Relaxed structures: Ti2GaAl

One point defect at a time was put into Ti2GaAl: Al vacancy; Ga-on-Al antisite; Ga vacancy. The perfect cell has 32 atoms. Its lattice was held, and the atoms relaxed.

Ti2GaAl (Cmmm), relaxed in PBE (VASP):
{"group": "Cmmm", "cell": {"a": 5.613, "b": 8.066, "c": 2.82}, "sites": [["Al", "2b", 0, 0.5, 0], ["Ga", "2a", 0, 0, 0], ["Ti", "4f", 0.25, 0.25, 0.5]]}

Ti2GaAl (Cmmm), relaxed in LDA (CP2K):
{"group": "Cmmm", "cell": {"a": 5.481, "b": 7.902, "c": 2.757}, "sites": [["Al", "2b", 0, 0.5, 0], ["Ga", "2a", 0, 0, 0], ["Ti", "4f", 0.25, 0.25, 0.5]]}

A neutral Al vacancy in Ti2GaAl (Cmmm), 32-atom cell, relaxed in PBE (VASP):
{"group": "Fmmm", "cell": {"a": 11.226, "b": 11.28, "c": 16.131}, "sites": [["Al", "4a", 0, 0, 0], ["Al", "8d", 0.25, 0, 0.25], ["Al", "8f", 0.25, 0.25, 0.25], ["Al", "8h", 0, 0.2477, 0], ["Ga", "8c", 0, 0.25, 0.25], ["Ga", "8e", 0.25, 0.25, 0], ["Ga", "8g", 0.2494, 0, 0], ["Ga", "8i", 0, 0, 0.2532], ["Ti", "32p", 0.1245, 0.1246, 0.127], ["Ti", "32p", 0.1253, 0.1252, 0.3772]]}

A neutral Ga-on-Al antisite in Ti2GaAl (Cmmm), 32-atom cell, relaxed in PBE (VASP):
{"group": "Fmmm", "cell": {"a": 11.226, "b": 11.28, "c": 16.131}, "sites": [["Al", "4a", 0, 0, 0], ["Al", "8d", 0.25, 0, 0.25], ["Al", "8f", 0.25, 0.25, 0.25], ["Al", "8h", 0, 0.2489, 0], ["Ga", "4b", 0, 0, 0.5], ["Ga", "8c", 0, 0.25, 0.25], ["Ga", "8e", 0.25, 0.25, 0], ["Ga", "8g", 0.2478, 0, 0], ["Ga", "8i", 0, 0, 0.2501], ["Ti", "32p", 0.1248, 0.1247, 0.3755], ["Ti", "32p", 0.1251, 0.1252, 0.125]]}

A neutral Ga vacancy in Ti2GaAl (Cmmm), 32-atom cell, relaxed in PBE (VASP):
{"group": "Fmmm", "cell": {"a": 11.226, "b": 11.28, "c": 16.131}, "sites": [["Al", "8c", 0, 0.25, 0.25], ["Al", "8e", 0.25, 0.25, 0], ["Al", "8g", 0.2493, 0, 0.5], ["Al", "8i", 0, 0, 0.247], ["Ga", "4b", 0, 0, 0.5], ["Ga", "8d", 0.25, 0, 0.25], ["Ga", "8f", 0.25, 0.25, 0.25], ["Ga", "8h", 0, 0.2477, 0], ["Ti", "32p", 0.1246, 0.1245, 0.3729], ["Ti", "32p", 0.1258, 0.1258, 0.1237]]}

A neutral Ga vacancy in Ti2GaAl (Cmmm), 32-atom cell, relaxed in LDA (CP2K):
{"group": "Fmmm", "cell": {"a": 10.963, "b": 11.027, "c": 15.804}, "sites": [["Al", "8c", 0, 0.25, 0.25], ["Al", "8e", 0.25, 0.25, 0], ["Al", "8g", 0.2496, 0, 0.5], ["Al", "8i", 0, 0, 0.2471], ["Ga", "4b", 0, 0, 0.5], ["Ga", "8d", 0.25, 0, 0.25], ["Ga", "8f", 0.25, 0.25, 0.25], ["Ga", "8h", 0, 0.2477, 0], ["Ti", "32p", 0.1246, 0.1246, 0.3732], ["Ti", "32p", 0.1255, 0.1257, 0.1237]]}
